Crystal record: Sc4RuAu2Ga (R-3m)

This crystal was modelled from Sc4CoCu2Ga (R-3m) by replacing Cu by Au, then replacing Co by Ru.

r2SCAN: meta-GGA DFT, gave the structure
HSE06: hybrid DFT, relaxed for itself
PBEsol: plane-wave DFT, relaxed for itself
MACE-MPA-0: machine-learned potential, relaxed for itself

Computing times, on virtual CPUs of a shared AMD EPYC server
Method | k-points | One run
r2SCAN | 9×9×9 | 75 s on 1 CPU
PBEsol | 9×9×9 | 44 s on 1 CPU
r2SCAN+rVV10 | 9×9×9 | 54 s on 1 CPU
HSE06 | 7×7×7 | 40 s on 8 CPUs
MACE-MPA-0 | n/a | under 1 s on 1 CPU
PBEsol+DMFT (w2dynamics) | 8×8×8 | not given
One run is the wall time to compute the 8-atom cell from scratch, at fixed geometry with those k-points, plus any analysis of its bands, orbitals and charges, which differs between methods. DMFT's k-points and times are for primitive cells, which can have fewer atoms, and one run covers its bands and all the iterations of its loop.

HSE06 tends to make a metal's bands too wide and its moments too large, so a GGA is often nearer to measurement. The density of states is a broadened average over interpolated bands, and can be 20% or more from the value at the Fermi level itself.

Trigonal, R-3m (No. 166, hexagonal axes), with a = 4.712 Å, c = 23.049 Å
Sc 6c (0, 0, 0.1200), 6c (0, 0, 0.3712)
Ru 3a (0, 0, 0)
Au 6c (0, 0, 0.2477)
Ga 3b (0, 0, 1/2)

Property | Method and value
Formation energy (eV/atom) | r2SCAN gives −0.762, HSE06 gives −0.772, PBEsol gives −0.715, MACE-MPA-0 gives −0.684
Volume per atom (Å³) | r2SCAN gives 18.47, HSE06 gives 18.54, PBEsol gives 18.02, MACE-MPA-0 gives 18.73
Bulk modulus (GPa) | r2SCAN gives 115, HSE06 gives 113, PBEsol gives 117, MACE-MPA-0 gives 91
Density of states at E_F (states/eV per atom) | r2SCAN gives 0.57, HSE06 gives 0.47, PBEsol gives 0.63
Shear modulus (GPa) | r2SCAN gives 39, HSE06 gives 40, PBEsol gives 40, MACE-MPA-0 gives 36
Debye temperature from elasticity (K) | r2SCAN gives 274, HSE06 gives 275, PBEsol gives 275, MACE-MPA-0 gives 262
Highest phonon at Γ (cm⁻¹) | HSE06 gives 246, PBEsol gives 243, MACE-MPA-0 gives 217

It has no band gap in r2SCAN. It has none in HSE06 either. Dynamical mean-field theory (PBEsol+DMFT in w2dynamics; U = 4.7 eV and J = 0.62 eV on Ru d) describes the paramagnet at 600 K. Such results depend on U and J. The paramagnet is a Fermi liquid. It has a mass enhancement of 1.0 and no large unscreened d moment.

At 0 K, PBEsol finds no imaginary vibration at the zone centre.